Relaxed structures: In4Al3P6As

One point defect at a time was put into In4Al3P6As: In vacancy (site 2 of 4); P-on-In antisite (site 2 of 4). The perfect cell has 42 atoms. Its lattice was held, and the atoms relaxed.

In4Al3P6As (R3m), relaxed in r2SCAN+D3(BJ)-ATM:
{"group": "R3m", "cell": {"a": 4.05, "c": 69.604}, "sites": [["Al", "3a", 0, 0, 0.1401], ["Al", "3a", 0, 0, 0.4293], ["Al", "3a", 0, 0, 0.7184], ["As", "3a", 0, 0, 0.0404], ["In", "3a", 0, 0, 0.0026], ["In", "3a", 0, 0, 0.2863], ["In", "3a", 0, 0, 0.57], ["In", "3a", 0, 0, 0.8538], ["P", "3a", 0, 0, 0.1739], ["P", "3a", 0, 0, 0.3228], ["P", "3a", 0, 0, 0.4633], ["P", "3a", 0, 0, 0.6065], ["P", "3a", 0, 0, 0.7524], ["P", "3a", 0, 0, 0.8902]]}

A neutral In vacancy (site 2 of 4) in In4Al3P6As (R3m), 42-atom cell, spin-polarized, relaxed in r2SCAN:
41
Lattice="0 7.0409 0 6.0976 3.5204 0 -2.0325 -1.1735 -23.2807" pbc="T T T"
P 0.002 0.001 -22.519
P 2.031 3.523 -22.519
P 4.066 7.039 -22.519
In 0 0 -19.954
In 2.034 3.521 -19.954
In 4.066 7.042 -19.954
P 2.038 1.177 -19.021
P -0.003 4.697 -19.02
P 4.066 4.689 -19.02
In 2.105 1.215 -16.436
In 4.066 4.61 -16.436
In -0.072 4.737 -16.436
P 0.001 2.348 -15.585
P 2.034 5.868 -15.585
P 4.065 2.347 -15.333
In 0.002 2.347 -13.01
In 2.034 5.869 -13.01
P -0.213 -0.123 -12.248
P 2.246 3.399 -12.247
P 4.066 7.287 -12.247
Al -0.028 -0.016 -9.886
Al 2.059 3.504 -9.887
Al 4.064 7.072 -9.887
P 2.019 1.166 -9.136
P 0.012 4.686 -9.136
P 4.064 4.709 -9.136
Al 2.025 1.169 -6.757
Al 0.006 4.689 -6.757
Al 4.064 4.701 -6.757
P -0.001 2.346 -6.014
P 4.064 2.347 -6.03
P 2.031 5.867 -6.014
Al -0.001 2.346 -3.634
Al 4.064 2.346 -3.642
Al 2.031 5.867 -3.634
As -0.003 -0.001 -2.825
As 2.033 3.519 -2.829
As 4.064 7.042 -2.829
In 0 0 -0.172
In 2.034 3.52 -0.178
In 4.065 7.042 -0.178

A neutral In vacancy (site 2 of 4) in In4Al3P6As (R3m), 42-atom cell, spin-polarized, relaxed in PBEsol:
41
Lattice="0 7.0199 0 6.0794 3.5099 0 -2.0265 -1.17 -23.1826" pbc="T T T"
P 0.004 0.002 -22.404
P 2.023 3.513 -22.404
P 4.054 7.016 -22.404
In 0.005 0.003 -19.844
In 2.025 3.513 -19.845
In 4.054 7.017 -19.845
P 2.038 1.177 -18.904
P -0.008 4.686 -18.905
P 4.055 4.67 -18.905
In 2.127 1.228 -16.324
In 4.057 4.567 -16.328
In -0.096 4.739 -16.328
P 0.002 2.343 -15.507
P 2.03 5.851 -15.507
P 4.057 2.342 -15.123
In 0 2.344 -12.94
In 2.03 5.847 -12.94
P -0.265 -0.153 -12.256
P 2.301 3.351 -12.255
P 4.052 7.337 -12.255
Al -0.035 -0.02 -9.889
Al 2.055 3.49 -9.892
Al 4.05 7.055 -9.892
P 2.006 1.158 -9.138
P 0.015 4.668 -9.137
P 4.05 4.699 -9.137
Al 2.016 1.164 -6.755
Al 0.005 4.674 -6.755
Al 4.05 4.687 -6.755
P -0.002 2.338 -6.01
P 4.051 2.339 -6.03
P 2.024 5.849 -6.01
Al -0.002 2.337 -3.627
Al 4.052 2.339 -3.639
Al 2.023 5.849 -3.627
As -0.004 -0.002 -2.805
As 2.026 3.508 -2.812
As 4.051 7.021 -2.812
In -0.001 0 -0.154
In 2.028 3.51 -0.166
In 4.053 7.022 -0.166

A neutral In vacancy (site 2 of 4) in In4Al3P6As (R3m), 42-atom cell, spin-polarized, relaxed in r2SCAN+D3(BJ)-ATM:
41
Lattice="0 7.0156 0 6.0757 3.5078 0 -2.0252 -1.1693 -23.2013" pbc="T T T"
P 0.002 0.001 -22.438
P 2.023 3.51 -22.438
P 4.051 7.013 -22.438
In 0.001 0 -19.882
In 2.025 3.508 -19.882
In 4.051 7.015 -19.882
P 2.031 1.173 -18.946
P -0.006 4.68 -18.946
P 4.05 4.67 -18.946
In 2.106 1.216 -16.37
In 4.051 4.583 -16.371
In -0.081 4.724 -16.371
P 0 2.339 -15.529
P 2.026 5.846 -15.529
P 4.051 2.339 -15.238
In 0 2.338 -12.963
In 2.025 5.846 -12.963
P -0.23 -0.133 -12.217
P 2.254 3.375 -12.217
P 4.05 7.28 -12.217
Al -0.029 -0.017 -9.861
Al 2.055 3.491 -9.861
Al 4.05 7.05 -9.861
P 2.011 1.161 -9.112
P 0.015 4.668 -9.112
P 4.051 4.695 -9.112
Al 2.018 1.165 -6.739
Al 0.007 4.673 -6.739
Al 4.05 4.686 -6.739
P 0 2.338 -5.998
P 4.051 2.339 -6.016
P 2.025 5.847 -5.998
Al -0.001 2.338 -3.624
Al 4.051 2.339 -3.634
Al 2.024 5.846 -3.624
As -0.002 -0.001 -2.816
As 2.026 3.507 -2.821
As 4.05 7.017 -2.821
In -0.001 0 -0.171
In 2.027 3.507 -0.179
In 4.051 7.017 -0.179

A neutral P-on-In antisite (site 2 of 4) in In4Al3P6As (R3m), 42-atom cell, relaxed in r2SCAN:
42
Lattice="0 7.0409 0 6.0976 3.5204 0 -2.0325 -1.1735 -23.2807" pbc="T T T"
P -0.008 -0.004 -22.564
P 2.034 3.517 -22.563
P 4.063 7.044 -22.563
In -0.016 -0.009 -20.018
In 2.041 3.513 -20.016
In 4.063 7.052 -20.016
P 2.013 1.162 -19.115
P 0.012 4.684 -19.11
P 4.062 4.71 -19.11
In 2.052 1.185 -16.569
In -0.034 4.706 -16.564
In 4.059 4.659 -16.564
P 4.056 2.342 -15.658
P -0.005 2.343 -15.635
P 2.027 5.865 -15.635
In 0.003 2.348 -13.099
In 2.035 5.87 -13.099
P 4.07 2.35 -12.942
P -0.131 -0.076 -12.106
P 2.173 3.442 -12.111
P 4.068 7.202 -12.111
Al -0.015 -0.008 -9.745
Al 2.057 3.511 -9.747
Al 4.069 7.066 -9.747
P 2.027 1.17 -9.059
P 0.014 4.69 -9.06
P 4.069 4.708 -9.06
Al 2.032 1.173 -6.681
Al 0.006 4.693 -6.682
Al 4.067 4.699 -6.682
P 0.002 2.349 -5.978
P 4.066 2.348 -5.986
P 2.035 5.868 -5.978
Al 0.002 2.35 -3.603
Al 4.066 2.347 -3.608
Al 2.036 5.868 -3.603
As 0.001 0.001 -2.834
As 2.035 3.521 -2.824
As 4.067 7.043 -2.824
In -0.003 -0.002 -0.199
In 2.031 3.519 -0.183
In 4.063 7.04 -0.183

A neutral P-on-In antisite (site 2 of 4) in In4Al3P6As (R3m), 42-atom cell, relaxed in PBEsol:
42
Lattice="0 7.0199 0 6.0794 3.5099 0 -2.0265 -1.17 -23.1826" pbc="T T T"
P -0.007 -0.004 -22.454
P 2.026 3.507 -22.453
P 4.051 7.021 -22.453
In -0.01 -0.006 -19.918
In 2.033 3.506 -19.916
In 4.053 7.028 -19.916
P 2.015 1.164 -19.013
P 0.008 4.674 -19.009
P 4.052 4.69 -19.009
In 2.046 1.182 -16.479
In 4.048 4.647 -16.474
In -0.031 4.692 -16.474
P -0.004 2.337 -15.564
P 2.022 5.848 -15.564
P 4.045 2.335 -15.521
In 0.002 2.341 -13.034
In 2.028 5.851 -13.034
P 4.057 2.342 -12.947
P -0.125 -0.072 -12.087
P 2.16 3.434 -12.093
P 4.054 7.173 -12.093
Al -0.018 -0.01 -9.726
Al 2.053 3.498 -9.729
Al 4.056 7.048 -9.729
P 2.018 1.165 -9.042
P 0.016 4.674 -9.045
P 4.056 4.697 -9.045
Al 2.025 1.169 -6.665
Al 0.004 4.679 -6.666
Al 4.054 4.684 -6.666
P 0.001 2.341 -5.965
P 4.053 2.34 -5.973
P 2.028 5.85 -5.965
Al 0.002 2.343 -3.591
Al 4.054 2.34 -3.597
Al 2.03 5.85 -3.591
As 0.001 0.001 -2.812
As 2.029 3.511 -2.804
As 4.055 7.022 -2.804
In -0.004 -0.002 -0.185
In 2.024 3.508 -0.173
In 4.05 7.019 -0.173

A neutral P-on-In antisite (site 2 of 4) in In4Al3P6As (R3m), 42-atom cell, relaxed in r2SCAN+D3(BJ)-ATM:
42
Lattice="0 7.0156 0 6.0757 3.5078 0 -2.0252 -1.1693 -23.2013" pbc="T T T"
P -0.008 -0.005 -22.487
P 2.027 3.504 -22.486
P 4.048 7.018 -22.486
In -0.016 -0.01 -19.95
In 2.034 3.5 -19.948
In 4.048 7.027 -19.948
P 2.006 1.158 -19.048
P 0.012 4.667 -19.043
P 4.047 4.693 -19.043
In 2.044 1.18 -16.512
In 4.043 4.641 -16.505
In -0.035 4.689 -16.505
P -0.006 2.334 -15.579
P 4.039 2.332 -15.594
P 2.018 5.843 -15.579
In 0.004 2.34 -13.052
In 2.028 5.849 -13.052
P 4.057 2.342 -12.902
P -0.13 -0.075 -12.065
P 2.167 3.43 -12.071
P 4.054 7.177 -12.071
Al -0.014 -0.008 -9.711
Al 2.05 3.499 -9.714
Al 4.055 7.042 -9.714
P 2.02 1.166 -9.029
P 0.015 4.673 -9.031
P 4.055 4.692 -9.031
Al 2.025 1.169 -6.659
Al 0.006 4.677 -6.659
Al 4.053 4.682 -6.659
P 0.002 2.341 -5.96
P 4.052 2.34 -5.968
P 2.028 5.848 -5.96
Al 0.002 2.342 -3.592
Al 4.051 2.339 -3.597
Al 2.029 5.847 -3.592
As 0.001 0.001 -2.826
As 2.028 3.509 -2.815
As 4.053 7.018 -2.815
In -0.004 -0.002 -0.2
In 2.023 3.506 -0.184
In 4.048 7.015 -0.184
